Relaxed structures: CaMg2Sb2

A uniaxial stress strained CaMg2Sb2 along [11-20]. Positive strain is tensile. The atoms and the rest of the lattice relaxed, so that the only stress is the imposed one.

CaMg2Sb2 (P-3m1), -1% uniaxial strain along [11-20], relaxed in PBE (VASP):
{"group": "C2/m", "cell": {"a": 8.146, "b": 4.642, "c": 7.6, "beta": 90.09}, "sites": [["Ca", "2a", 0, 0, 0], ["Mg", "4i", 0.1655, 0.5, 0.3698], ["Sb", "4i", 0.1666, 0.5, 0.7559]]}

CaMg2Sb2 (P-3m1), -0.5% uniaxial strain along [11-20], relaxed in PBE (VASP):
{"group": "C2/m", "cell": {"a": 8.133, "b": 4.665, "c": 7.591, "beta": 90.04}, "sites": [["Ca", "2a", 0, 0, 0], ["Mg", "4i", 0.1661, 0.5, 0.3695], ["Sb", "4i", 0.1666, 0.5, 0.756]]}

CaMg2Sb2 (P-3m1), +0.5% uniaxial strain along [11-20], relaxed in PBE (VASP):
{"group": "C2/m", "cell": {"a": 8.109, "b": 4.712, "c": 7.574, "beta": 90.04}, "sites": [["Ca", "2a", 0, 0, 0], ["Mg", "4i", 0.1672, 0.5, 0.631], ["Sb", "4i", 0.1667, 0.5, 0.244]]}

CaMg2Sb2 (P-3m1), +1% uniaxial strain along [11-20], relaxed in PBE (VASP):
{"group": "C2/m", "cell": {"a": 8.098, "b": 4.736, "c": 7.566, "beta": 90.08}, "sites": [["Ca", "2a", 0, 0, 0], ["Mg", "4i", 0.1677, 0.5, 0.6313], ["Sb", "4i", 0.1668, 0.5, 0.2439]]}

CaMg2Sb2 (P-3m1), +1% uniaxial strain along [11-20], other dimensions held, relaxed in PBE (VASP):
{"group": "C2/m", "cell": {"a": 8.121, "b": 4.736, "c": 7.583, "beta": 90.0}, "sites": [["Ca", "2a", 0, 0, 0], ["Mg", "4i", 0.1675, 0.5, 0.3687], ["Sb", "4i", 0.1668, 0.5, 0.7558]]}
